Co6Pd2FeNi (Amm2)

Co6Pd2FeNi was derived from Co3PdNi (Cmcm; itself made from Co by substitution) by replacing 50% of the Ni by Fe in an ordered pattern.

The geometry is from PBEsol (our DFT code, 420 eV cutoff) under symmetry constraints. Single-point runs followed with the hybrid HSE06 (our DFT code). Values from the machine-learned potential MACE-MPA-0 follow a separate relaxation.

Computing times, on virtual CPUs of a shared AMD EPYC server
Method | k-points | One run
PBEsol (our DFT code) | 12×8×12 | 4.9 min on 4 CPUs
r2SCAN (VASP) | 12×8×12 | not given
HSE06 (our DFT code) | 11×8×11 | 7.4 min on 16 CPUs
MACE-MPA-0 | n/a | under 1 s on 1 CPU
One run is the wall time to compute the 10-atom cell from scratch, at fixed geometry with those k-points, plus any analysis of its bands, orbitals and charges, which differs between methods.

HSE06 tends to make a metal's bands too wide and its moments too large, so a GGA is often nearer to measurement. Bulk Co6Pd2FeNi was computed with parallel spins. At its relaxed geometry under PBEsol, the lower of two antiparallel starts ends within 15 meV per magnetic atom, so the true order is left open. The k-mesh alone can make changes of about 3% in the density of states, so its trend here is hardly resolved.

The crystal is orthorhombic (Amm2). Its primitive cell in fractional coordinates:
a, b, c = 2.548, 4.058, 11.178 Å; α, β, γ = 90°, 83.46°, 90°
Co 0.1243 0.75 0.7515
Co 0.8759 0.25 0.2482
Co 0.9371 0.75 0.1257
Co 0.4684 0.25 0.0633
Co 0.532 0.75 0.9361
Co 0.0614 0.25 0.8773
Fe 0.6573 0.25 0.6853
Ni 0.3429 0.75 0.3142
Pd 0.7257 0.75 0.5486
Pd 0.275 0.25 0.45

Method | Formation energy (eV/atom) | Spin moment per atom (μB) | Volume per atom (Å³) | Bulk modulus (GPa)
PBEsol | 0.057 | 1.39 | 11.48 | n/a
HSE06 | n/a | 1.59 | n/a | n/a
MACE-MPA-0 | 0.047 | n/a | 12.16 | 174

It has no band gap in PBEsol. It has none in HSE06 either.

At 0 K, MACE-MPA-0 finds no imaginary vibration in a supercell of 80 atoms. In PBEsol it is unstable against its elements.